Li3NpO4 (Fmmm)

This crystal was built from Na3NpO4 (Fmmm) by replacing Na by Li.

We optimised the atoms and lattice with plane-wave PBEsol in our DFT code, keeping the symmetry. We then ran the hybrid HSE06+SOC (VASP) on the result.

Computing times, on virtual CPUs of a shared AMD EPYC server
Method | k-points | One run
PBEsol (our DFT code) | 6×6×6 | 2.4 min on 1 CPU
r2SCAN (our DFT code) | 6×6×6 | 86 s on 2 CPUs
HSE06 (our DFT code) | 6×6×6 | 4 min on 16 CPUs
HSE06+SOC (VASP) | 3×3×3 | not given
One run is the wall time to compute the 16-atom cell from scratch, at fixed geometry with those k-points, plus any analysis of its bands, orbitals and charges, which differs between methods.

In compounds of U, Np and Pu the orbital moment opposes the spin and is usually the larger, so a spin moment doesn't compare with a measured moment. Spin-orbit coupling is strong in a 5f shell, and a method leaves it out unless its name or settings say otherwise. Spin-orbit coupling splits 5f bands by about 1 eV, so the gaps, masses and densities of states of a method without it are rough. PBEsol: Without a Hubbard U, the 5f levels lie too near the Fermi level, and PBEsol's volumes for magnetic 5f compounds are typically 4 to 5% below the measured ones. HSE06+SOC: A partly filled 5f shell can settle in one of several states, which need not be the lowest, nor the same in every cell. Bulk Li3NpO4 was computed with parallel spins. At its relaxed geometry under PBEsol, one antiparallel start ends about 165 meV per magnetic atom higher, and no other order was tried.

The crystal is orthorhombic (Fmmm). Its primitive cell in POSCAR format:
Li3NpO4
1.0
0 4.1177 6.3822
3.1384 0 6.3822
3.1384 4.1177 0
O Li Np
8 6 2
Direct
0.761 0.239 0.239
0.239 0.761 0.761
0.5 0 0.5
0 0.5 0
0.3665 0.8871 0.1129
0.6335 0.1129 0.8871
0.8871 0.3665 0.6335
0.1129 0.6335 0.3665
0.6099 0.6099 0.3901
0.3901 0.3901 0.6099
0.5 0.5 0
0 0 0.5
0.75 0.75 0.75
0.25 0.25 0.25
0.131 0.131 0.869
0.869 0.869 0.131

At 0 K, the machine-learned potential SevenNet-l3i5 finds no imaginary vibration in a supercell of 32 atoms.

Band gap (eV): HSE06+SOC gives 2.56
Formation energy (eV/atom): PBEsol gives −2.447
Spin moment per atom (μB): PBEsol gives 0.25, HSE06+SOC gives 0.21
Volume per atom (Å³): PBEsol gives 10.31